Relaxed structures: Co2PtPd

In Co2PtPd, every Pd atom was replaced by Ni or Rh. Each began in the structure of Co2PtPd, and the atoms and the lattice relaxed within its symmetry.

Co2PtNi (Cmmm), held on the lattice of Co2PtPd, spin-polarized, relaxed in PBE (VASP):
{"group": "Cmmm", "cell": {"a": 5.361, "b": 7.456, "c": 2.679}, "sites": [["Co", "4e", 0.25, 0.25, 0], ["Ni", "2c", 0, 0.5, 0.5], ["Pt", "2d", 0, 0, 0.5]]}
